Computed properties of In3Ga5Se6S2 (P3m1)

The starting structure is that of GaSe (P6_3/mmc), with 3/8 of the Ga replaced by In and 1/4 of the Se replaced by S in one ordered arrangement.

How was it computed?
VASP relaxed the cell in r2SCAN+D3(BJ), with PBE PAW potentials (S, Ga_d, Se, In_d), a 450 eV cutoff, Gaussian smearing of 0.02 eV. That geometry also served for the hybrid HSE06@PBE (GPAW). A copy was also relaxed with rev-vdW-DF2 (VASP).

Computing times, on virtual CPUs of a shared Intel Xeon server
Method | k-points | One run
r2SCAN+D3(BJ) (VASP) | 8×8×1 | not given
r2SCAN+D3(BJ) (GPAW) | 8×8×1 | 12 min on 8 CPUs
rev-vdW-DF2 (VASP) | 8×8×1 | not given
r2SCAN+D4 (VASP) | 8×8×1 | not given
HSE06@PBE (GPAW) | 5×5×1 | 3.9 min on 4 CPUs
One run is the wall time to compute the 16-atom cell from scratch, at fixed geometry with those k-points, plus any analysis of its bands, orbitals and charges, which differs between methods.

The formation energy's elemental references include the S8 molecule.

Where are the atoms?
The crystal is trigonal (P3m1). Its primitive cell in POSCAR format:
In3Ga5Se6S2
1.0
-1.9038 -3.2975 0
3.8076 0 0
0 0 32.5716
S Ga Se In
2 5 6 3
Direct
0 0 0.0398
0.6667 0.3333 0.9451
0 0 0.3392
0 0 0.4138
0.6667 0.3333 0.584
0 0 0.8408
0 0 0.9156
0.6667 0.3333 0.3044
0 0 0.2046
0.6667 0.3333 0.4486
0.6667 0.3333 0.8061
0 0 0.549
0 0 0.7065
0.6667 0.3333 0.0766
0.6667 0.3333 0.162
0.6667 0.3333 0.664

What does the calculation predict?
Method | Band gap (eV) | Formation energy (eV/atom) | Volume per atom (Å³) | Harmonic-mean electron mass (m_e)
r2SCAN+D3(BJ) | 1.22 | −0.676 | 25.56 | 0.151
HSE06@PBE | 1.49 | n/a | n/a | n/a
rev-vdW-DF2 | 0.56 | −0.548 | 25.99 | 0.099

In r2SCAN+D3(BJ) the gap is direct; the valence edge is mainly Se p and S p.

What is known of its stability?
At 0 K, the machine-learned potential PET-OMAD-S+D3(BJ) finds a vibration that is very soft or unstable.